Relaxed structures: Be3ZnS2Se2

In Be3ZnS2Se2, one S atom in 8 was replaced by Cl, As or Br. All runs used one cell of 32 atoms, in which the atoms and the lattice relaxed.

Be3ZnS2Se2 (Cmm2), relaxed in r2SCAN (our DFT code):
{"group": "Cmm2", "cell": {"a": 7.271, "b": 7.294, "c": 5.146}, "sites": [["Be", "2b", 0, 0.5, 0.0135], ["Be", "4c", 0.25, 0.25, 0.487], ["S", "4e", 0, 0.2634, 0.2618], ["Se", "4d", 0.2386, 0.5, 0.7371], ["Zn", "2a", 0, 0, 0.0146]]}

Be3ZnS2Se2 (Cmm2), relaxed in PBEsol (our DFT code):
{"group": "Cmm2", "cell": {"a": 7.224, "b": 7.247, "c": 5.114}, "sites": [["Be", "2b", 0, 0.5, 0.0139], ["Be", "4c", 0.25, 0.25, 0.4865], ["S", "4e", 0, 0.2637, 0.2623], ["Se", "4d", 0.2381, 0.5, 0.7368], ["Zn", "2a", 0, 0, 0.0151]]}

Be3ZnS2Se2 (Cmm2), relaxed in vdW-DF3-opt1 (Quantum ESPRESSO):
{"group": "Cmm2", "cell": {"a": 7.243, "b": 7.267, "c": 5.128}, "sites": [["Be", "2b", 0, 0.5, 0.0142], ["Be", "4c", 0.25, 0.25, 0.4864], ["S", "4e", 0, 0.2638, 0.2624], ["Se", "4d", 0.238, 0.5, 0.7368], ["Zn", "2a", 0, 0, 0.0147]]}

Be3ZnS2Se2 (Cmm2), relaxed in r2SCAN+rVV10 (our DFT code):
{"group": "Cmm2", "cell": {"a": 7.249, "b": 7.273, "c": 5.131}, "sites": [["Be", "2b", 0, 0.5, 0.0135], ["Be", "4c", 0.25, 0.25, 0.4869], ["S", "4e", 0, 0.2634, 0.2618], ["Se", "4d", 0.2386, 0.5, 0.7371], ["Zn", "2a", 0, 0, 0.0149]]}

Be3ZnS2Se2 (Cmm2), relaxed in r2SCAN0 (our DFT code):
{"group": "Cmm2", "cell": {"a": 7.254, "b": 7.279, "c": 5.135}, "sites": [["Be", "2b", 0, 0.5, 0.0134], ["Be", "4c", 0.25, 0.25, 0.4872], ["S", "4e", 0, 0.2637, 0.262], ["Se", "4d", 0.2384, 0.5, 0.7368], ["Zn", "2a", 0, 0, 0.0144]]}

Cl substituting for S in Be3ZnS2Se2 (Cmm2), 1 in 8, relaxed in r2SCAN (our DFT code) (doubtful: the k-mesh, or the interpolation on it, may be too coarse):
32
Lattice="0.0183 7.37 -5.1276 -0.0183 7.37 5.1276 7.3256 0 -5.1535" pbc="T T T"
Be 5.506 5.555 -7.639
Be 5.506 9.185 -7.639
S 5.598 3.768 -6.475
S 1.958 7.37 -6.484
S 5.405 7.37 -6.49
S 5.598 10.972 -6.475
Be 3.685 7.37 -5.213
Zn 7.32 7.37 -5.217
Zn 0.153 7.37 -5.109
Se 3.653 1.765 -3.782
Se 7.314 1.94 -3.809
Se 3.662 5.615 -3.784
Se 3.662 9.125 -3.784
Se 7.314 12.8 -3.809
Se 3.653 12.975 -3.782
Be 5.5 5.096 -2.743
Be 5.5 9.645 -2.743
Be 1.846 1.843 -2.484
Be 1.829 5.536 -2.489
Be 1.829 9.204 -2.489
Be 1.846 12.897 -2.484
S 1.737 3.686 -1.353
S 1.737 11.054 -1.353
S 1.914 7.37 -1.342
Cl 5.317 7.37 -1.215
Be 0.015 3.692 -0.08
Zn 3.654 3.686 -0.072
Be 0.015 11.048 -0.08
Zn 3.654 11.054 -0.072
Be 3.545 7.37 0.005
Se 0.017 5.433 1.335
Se 0.017 9.307 1.335

Cl substituting for S in Be3ZnS2Se2 (Cmm2), 1 in 8, relaxed in PBEsol (our DFT code) (doubtful: the k-mesh, or the interpolation on it, may be too coarse):
32
Lattice="0.015 7.2959 -5.0818 -0.015 7.2959 5.0818 7.2997 0 -5.1029" pbc="T T T"
Be 5.482 5.494 -7.567
Be 5.482 9.098 -7.567
S 5.581 3.706 -6.418
S 1.971 7.296 -6.44
S 5.381 7.296 -6.432
S 5.581 10.886 -6.418
Be 3.674 7.296 -5.165
Zn 7.294 7.296 -5.18
Zn 0.187 7.296 -5.068
Se 3.646 1.749 -3.753
Se 7.281 1.927 -3.769
Se 7.281 12.665 -3.769
Se 3.646 12.843 -3.753
Se 3.648 5.561 -3.745
Se 3.648 9.031 -3.745
Be 5.479 5.207 -2.613
Be 5.479 9.385 -2.613
Be 1.838 1.828 -2.467
Be 1.818 5.474 -2.47
Be 1.818 9.118 -2.47
Be 1.838 12.764 -2.467
S 1.723 3.649 -1.341
S 1.907 7.296 -1.343
Cl 5.331 7.296 -1.291
S 1.723 10.943 -1.341
Zn 3.642 3.64 -0.087
Be 0.009 3.658 -0.082
Be 0.009 10.933 -0.082
Zn 3.642 10.951 -0.087
Be 3.501 7.296 0.005
Se 0.01 5.385 1.333
Se 0.01 9.207 1.333

Cl substituting for S in Be3ZnS2Se2 (Cmm2), 1 in 8, relaxed in r2SCAN+rVV10 (our DFT code) (doubtful: the k-mesh, or the interpolation on it, may be too coarse):
32
Lattice="0.0161 7.3328 -5.1032 -0.0161 7.3328 5.1032 7.3164 0 -5.126" pbc="T T T"
Be 5.497 5.526 -7.602
Be 5.497 9.139 -7.602
S 1.964 7.333 -6.457
S 5.396 7.333 -6.457
S 5.592 3.737 -6.442
S 5.592 10.929 -6.442
Be 3.682 7.333 -5.185
Zn 7.31 7.333 -5.196
Zn 0.161 7.333 -5.095
Se 3.652 1.758 -3.768
Se 7.301 1.929 -3.789
Se 3.658 5.585 -3.763
Se 3.658 9.081 -3.763
Se 7.301 12.736 -3.789
Se 3.652 12.907 -3.768
Be 5.493 5.151 -2.675
Be 5.493 9.514 -2.675
Be 1.843 1.836 -2.475
Be 1.824 5.504 -2.479
Be 1.824 9.162 -2.479
Be 1.843 12.83 -2.475
S 1.731 3.667 -1.345
S 1.912 7.333 -1.339
Cl 5.33 7.333 -1.256
S 1.731 10.998 -1.345
Be 0.014 3.674 -0.078
Zn 3.648 3.663 -0.08
Be 0.014 10.991 -0.078
Zn 3.648 11.002 -0.08
Be 3.524 7.333 0.007
Se 0.013 5.412 1.335
Se 0.013 9.254 1.335

Cl substituting for S in Be3ZnS2Se2 (Cmm2), 1 in 8, relaxed in HSE06 (our DFT code):
32
Lattice="0.0127 7.325 -5.142 -0.0127 7.325 5.142 7.3026 0 -5.1602" pbc="T T T"
Be 5.483 5.525 -7.649
Be 5.483 9.125 -7.649
S 5.582 3.727 -6.498
S 1.957 7.325 -6.509
S 5.379 7.325 -6.511
S 5.582 10.923 -6.498
Be 3.677 7.325 -5.239
Zn 7.291 7.325 -5.238
Zn 0.16 7.325 -5.126
Se 3.644 1.75 -3.791
Se 7.291 1.936 -3.809
Se 3.653 5.582 -3.788
Se 3.653 9.068 -3.788
Se 7.291 12.714 -3.809
Se 3.644 12.9 -3.791
Be 5.484 5.19 -2.661
Be 5.484 9.46 -2.661
Be 1.834 1.838 -2.483
Be 1.823 5.492 -2.483
Be 1.823 9.158 -2.483
Be 1.834 12.812 -2.483
S 1.721 3.662 -1.36
S 1.918 7.325 -1.35
S 1.721 10.988 -1.36
Cl 5.328 7.325 -1.28
Be 0.014 3.667 -0.097
Zn 3.637 3.663 -0.087
Be 0.014 10.983 -0.097
Zn 3.637 10.987 -0.087
Be 3.523 7.325 0.002
Se 0.013 5.397 1.345
Se 0.013 9.253 1.345

As substituting for S in Be3ZnS2Se2 (Cmm2), 1 in 8, spin-polarized, relaxed in r2SCAN (our DFT code):
32
Lattice="0.0315 7.3233 -5.1326 -0.0315 7.3233 5.1326 7.3735 0 -5.1774" pbc="T T T"
Be 5.543 5.524 -7.674
Be 5.543 9.123 -7.674
S 5.649 3.733 -6.508
S 2.022 7.323 -6.507
S 5.443 7.323 -6.508
S 5.649 10.914 -6.508
Be 3.729 7.323 -5.216
Zn 7.347 7.323 -5.221
Se 7.346 1.914 -3.858
Se 7.346 12.733 -3.858
Se 3.668 1.76 -3.794
Se 3.699 5.577 -3.789
Se 3.699 9.07 -3.789
Se 3.668 12.886 -3.794
Be 1.86 1.856 -2.508
Be 5.576 5.384 -2.514
Be 1.842 5.501 -2.514
Be 1.842 9.146 -2.514
Be 5.576 9.263 -2.514
Be 1.86 12.791 -2.508
S 1.748 3.672 -1.355
S 1.867 7.323 -1.358
As 5.334 7.323 -1.389
S 1.748 10.974 -1.355
Be 0.016 3.677 -0.082
Zn 3.688 3.664 -0.097
Be 3.564 7.323 -0.059
Be 0.016 10.969 -0.082
Zn 3.688 10.983 -0.097
Se 0.004 5.387 1.346
Se 0.004 9.26 1.346
Zn 0.08 7.323 5.031

As substituting for S in Be3ZnS2Se2 (Cmm2), 1 in 8, spin-polarized, relaxed in PBEsol (our DFT code):
32
Lattice="0.03 7.272 -5.0968 -0.03 7.272 5.0968 7.3241 0 -5.1392" pbc="T T T"
Be 5.512 5.486 -7.619
Be 5.512 9.058 -7.619
S 5.613 3.706 -6.462
S 2.008 7.272 -6.456
S 5.404 7.272 -6.464
S 5.613 10.838 -6.462
Be 3.706 7.272 -5.179
Zn 7.296 7.272 -5.185
Se 3.646 1.745 -3.765
Se 7.302 1.902 -3.827
Se 3.675 5.541 -3.76
Se 3.675 9.003 -3.76
Se 7.302 12.642 -3.827
Se 3.646 12.799 -3.765
Be 1.847 1.838 -2.482
Be 5.536 5.349 -2.497
Be 1.834 5.464 -2.492
Be 1.834 9.08 -2.492
Be 5.536 9.195 -2.497
Be 1.847 12.706 -2.482
As 5.298 7.272 -1.38
S 1.733 3.646 -1.348
S 1.857 7.272 -1.349
S 1.733 10.898 -1.348
Be 0.018 3.648 -0.081
Zn 3.663 3.639 -0.099
Be 3.541 7.272 -0.058
Be 0.018 10.896 -0.081
Zn 3.663 10.905 -0.099
Se 0.005 5.347 1.34
Se 0.005 9.197 1.34
Zn 0.049 7.272 4.972

As substituting for S in Be3ZnS2Se2 (Cmm2), 1 in 8, spin-polarized, relaxed in r2SCAN+rVV10 (our DFT code):
32
Lattice="0.0322 7.3021 -5.1165 -0.0322 7.3021 5.1165 7.3533 0 -5.1622" pbc="T T T"
Be 5.529 5.509 -7.652
Be 5.529 9.095 -7.652
S 5.634 3.723 -6.489
S 2.018 7.302 -6.488
S 5.428 7.302 -6.489
S 5.634 10.881 -6.489
Be 3.72 7.302 -5.199
Zn 7.327 7.302 -5.205
Se 3.658 1.756 -3.783
Se 7.325 1.908 -3.848
Se 3.689 5.56 -3.777
Se 3.689 9.044 -3.777
Se 7.325 12.696 -3.848
Se 3.658 12.848 -3.783
Be 1.855 1.85 -2.499
Be 5.561 5.367 -2.507
Be 1.837 5.485 -2.506
Be 1.837 9.119 -2.506
Be 5.561 9.237 -2.507
Be 1.855 12.754 -2.499
S 1.743 3.662 -1.351
S 1.861 7.302 -1.355
As 5.318 7.302 -1.385
S 1.743 10.943 -1.351
Be 0.017 3.667 -0.082
Zn 3.678 3.653 -0.098
Be 3.552 7.302 -0.058
Be 0.017 10.937 -0.082
Zn 3.678 10.952 -0.098
Se 0.004 5.372 1.342
Se 0.004 9.232 1.342
Zn 0.078 7.302 5.012

As substituting for S in Be3ZnS2Se2 (Cmm2), 1 in 8, spin-polarized, relaxed in r2SCAN0 (our DFT code):
32
Lattice="0.0337 7.3084 -5.1209 -0.0337 7.3084 5.1209 7.3612 0 -5.1688" pbc="T T T"
Be 5.534 5.514 -7.661
Be 5.534 9.103 -7.661
S 5.643 3.728 -6.498
S 2.025 7.308 -6.5
S 5.433 7.308 -6.497
S 5.643 10.889 -6.498
Zn 0.169 7.308 -5.208
Be 3.725 7.308 -5.204
Zn 7.335 7.308 -5.209
Se 7.33 1.912 -3.853
Se 7.33 12.705 -3.853
Se 3.66 1.756 -3.785
Se 3.694 5.568 -3.779
Se 3.694 9.049 -3.779
Se 3.66 12.86 -3.785
Be 1.857 1.856 -2.506
Be 5.569 5.367 -2.514
Be 1.838 5.488 -2.511
Be 1.838 9.128 -2.511
Be 5.569 9.249 -2.514
Be 1.857 12.761 -2.506
S 1.742 3.666 -1.354
S 1.864 7.308 -1.358
As 5.313 7.308 -1.392
S 1.742 10.951 -1.354
Be 0.017 3.671 -0.083
Zn 3.681 3.654 -0.096
Be 3.551 7.308 -0.053
Be 0.017 10.946 -0.083
Zn 3.681 10.962 -0.096
Se 0.004 5.373 1.343
Se 0.004 9.244 1.343

As substituting for S in Be3ZnS2Se2 (Cmm2), 1 in 8, spin-polarized, relaxed in HSE06 (our DFT code):
32
Lattice="0.0339 7.3188 -5.1298 -0.0339 7.3188 5.1298 7.3754 0 -5.178" pbc="T T T"
Be 5.546 5.522 -7.673
Be 5.546 9.116 -7.673
S 5.66 3.733 -6.513
S 2.035 7.319 -6.514
S 5.438 7.319 -6.512
S 5.66 10.905 -6.513
Be 3.732 7.319 -5.215
Zn 7.348 7.319 -5.22
Se 7.345 1.919 -3.856
Se 7.345 12.718 -3.856
Se 3.667 1.754 -3.788
Se 3.701 5.581 -3.782
Se 3.701 9.057 -3.782
Se 3.667 12.884 -3.788
Be 1.86 1.858 -2.508
Be 5.58 5.375 -2.518
Be 1.842 5.497 -2.513
Be 1.842 9.141 -2.513
Be 5.58 9.263 -2.518
Be 1.86 12.78 -2.508
S 1.74 3.671 -1.36
S 1.873 7.319 -1.363
As 5.317 7.319 -1.398
S 1.74 10.967 -1.36
Be 0.017 3.676 -0.085
Zn 3.689 3.661 -0.098
Be 3.556 7.319 -0.053
Be 0.017 10.962 -0.085
Zn 3.689 10.977 -0.098
Se 0.004 5.376 1.349
Se 0.004 9.262 1.349
Zn 0.096 7.319 5.036

Br substituting for S in Be3ZnS2Se2 (Cmm2), 1 in 8, relaxed in r2SCAN (our DFT code) (doubtful: the k-mesh, or the interpolation on it, may be too coarse):
32
Lattice="0.0195 7.3576 -5.1347 -0.0195 7.3576 5.1347 7.3684 0 -5.1624" pbc="T T T"
Be 5.536 5.544 -7.652
Be 5.536 9.171 -7.652
S 5.631 3.743 -6.497
S 2.001 7.358 -6.509
S 5.435 7.358 -6.502
S 5.631 10.972 -6.497
Be 3.715 7.358 -5.224
Zn 7.353 7.358 -5.232
Zn 0.281 7.358 -5.054
Se 3.667 1.776 -3.784
Se 7.354 1.948 -3.805
Se 3.679 5.594 -3.801
Se 3.679 9.121 -3.801
Se 7.354 12.767 -3.805
Se 3.667 12.939 -3.784
Be 5.534 5.203 -2.69
Be 5.534 9.512 -2.69
Be 1.848 1.849 -2.494
Be 1.84 5.512 -2.496
Be 1.84 9.204 -2.496
Be 1.848 12.866 -2.494
S 1.74 3.678 -1.351
S 1.906 7.358 -1.353
S 1.74 11.037 -1.351
Br 5.438 7.358 -1.326
Be 0.01 3.685 -0.088
Zn 3.676 3.679 -0.098
Be 0.01 11.03 -0.088
Zn 3.676 11.036 -0.098
Be 3.42 7.358 0.082
Se 0.011 5.42 1.329
Se 0.011 9.295 1.329

Br substituting for S in Be3ZnS2Se2 (Cmm2), 1 in 8, relaxed in PBEsol (our DFT code) (doubtful: the k-mesh, or the interpolation on it, may be too coarse):
32
Lattice="0.0185 7.3071 -5.0978 -0.0185 7.3071 5.0978 7.3221 0 -5.1239" pbc="T T T"
Be 5.5 5.505 -7.593
Be 5.5 9.109 -7.593
S 1.993 7.307 -6.47
S 5.398 7.307 -6.457
S 5.598 3.716 -6.448
S 5.598 10.898 -6.448
Be 3.69 7.307 -5.188
Zn 7.309 7.307 -5.199
Zn 0.286 7.307 -5.018
Se 3.647 1.763 -3.756
Se 7.304 1.942 -3.775
Se 3.651 5.562 -3.772
Se 3.651 9.053 -3.772
Se 7.304 12.672 -3.775
Se 3.647 12.851 -3.756
Be 5.497 5.198 -2.65
Be 5.497 9.416 -2.65
Be 1.836 1.837 -2.474
Be 1.826 5.475 -2.477
Be 1.826 9.14 -2.477
Be 1.836 12.777 -2.474
S 1.895 7.307 -1.351
S 1.727 3.653 -1.344
Br 5.4 7.307 -1.324
S 1.727 10.961 -1.344
Be 0.008 3.661 -0.089
Zn 3.654 3.651 -0.099
Be 0.008 10.953 -0.089
Zn 3.654 10.963 -0.099
Be 3.413 7.307 0.067
Se 0.013 5.383 1.322
Se 0.013 9.231 1.322

Br substituting for S in Be3ZnS2Se2 (Cmm2), 1 in 8, relaxed in vdW-DF3-opt1 (Quantum ESPRESSO) (doubtful: the k-mesh, or the interpolation on it, may be too coarse):
32
Lattice="0.019 7.3251 -5.1139 -0.019 7.3251 5.1139 7.3466 0 -5.1408" pbc="T T T"
Be 5.518 5.519 -7.618
Be 5.518 9.131 -7.618
S 5.618 3.726 -6.47
S 2.003 7.325 -6.49
S 5.415 7.325 -6.478
S 5.618 10.924 -6.47
Be 3.704 7.325 -5.206
Zn 7.332 7.325 -5.215
Zn 0.29 7.325 -5.033
Se 3.658 1.767 -3.767
Se 7.329 1.946 -3.787
Se 3.664 5.575 -3.784
Se 3.664 9.075 -3.784
Se 7.329 12.704 -3.787
Se 3.658 12.883 -3.767
Be 5.515 5.205 -2.661
Be 5.515 9.445 -2.661
Be 1.842 1.842 -2.482
Be 1.833 5.488 -2.484
Be 1.833 9.162 -2.484
Be 1.842 12.808 -2.482
S 1.902 7.325 -1.355
S 1.731 3.662 -1.349
Br 5.415 7.325 -1.328
S 1.731 10.988 -1.349
Be 0.008 3.67 -0.091
Zn 3.666 3.66 -0.1
Be 0.008 10.98 -0.091
Zn 3.666 10.99 -0.1
Be 3.421 7.325 0.068
Se 0.012 5.396 1.327
Se 0.012 9.254 1.327

Br substituting for S in Be3ZnS2Se2 (Cmm2), 1 in 8, relaxed in r2SCAN+rVV10 (our DFT code) (doubtful: the k-mesh, or the interpolation on it, may be too coarse):
32
Lattice="0.0189 7.3346 -5.117 -0.0189 7.3346 5.117 7.3478 0 -5.1437" pbc="T T T"
Be 5.52 5.527 -7.625
Be 5.52 9.143 -7.625
S 5.616 3.73 -6.472
S 1.996 7.335 -6.488
S 5.42 7.335 -6.479
S 5.616 10.939 -6.472
Be 3.704 7.335 -5.205
Zn 7.333 7.335 -5.215
Zn 0.278 7.335 -5.041
Se 3.659 1.771 -3.772
Se 7.333 1.942 -3.792
Se 3.667 5.577 -3.787
Se 3.667 9.092 -3.787
Se 7.333 12.727 -3.792
Se 3.659 12.898 -3.772
Be 5.517 5.195 -2.675
Be 5.517 9.474 -2.675
Be 1.843 1.844 -2.485
Be 1.834 5.494 -2.487
Be 1.834 9.175 -2.487
Be 1.843 12.825 -2.485
S 1.735 3.666 -1.346
S 1.901 7.335 -1.35
Br 5.423 7.335 -1.323
S 1.735 11.003 -1.346
Be 0.009 3.674 -0.087
Zn 3.666 3.667 -0.098
Be 0.009 10.996 -0.087
Zn 3.666 11.003 -0.098
Be 3.415 7.335 0.079
Se 0.012 5.406 1.325
Se 0.012 9.264 1.325

Br substituting for S in Be3ZnS2Se2 (Cmm2), 1 in 8, relaxed in HSE06 (our DFT code):
32
Lattice="0.0205 7.3441 -5.1454 -0.0205 7.3441 5.1454 7.3376 0 -5.1746" pbc="T T T"
Be 5.514 5.536 -7.652
Be 5.514 9.152 -7.652
S 5.613 3.741 -6.515
S 1.99 7.344 -6.523
S 5.409 7.344 -6.521
S 5.613 10.947 -6.515
Be 3.705 7.344 -5.25
Zn 7.321 7.344 -5.252
Zn 0.254 7.344 -5.081
Se 3.653 1.765 -3.789
Se 7.321 1.945 -3.814
Se 3.66 5.587 -3.812
Se 3.66 9.102 -3.812
Se 7.321 12.743 -3.814
Se 3.653 12.923 -3.789
Be 5.505 5.189 -2.684
Be 5.505 9.5 -2.684
Be 1.839 1.849 -2.487
Be 1.834 5.498 -2.49
Be 1.834 9.19 -2.49
Be 1.839 12.839 -2.487
S 1.73 3.672 -1.358
S 1.909 7.344 -1.357
S 1.73 11.017 -1.358
Br 5.4 7.344 -1.338
Be 0.011 3.679 -0.098
Zn 3.664 3.678 -0.103
Be 0.011 11.009 -0.098
Zn 3.664 11.011 -0.103
Be 3.45 7.344 0.055
Se 0.01 5.408 1.335
Se 0.01 9.28 1.335
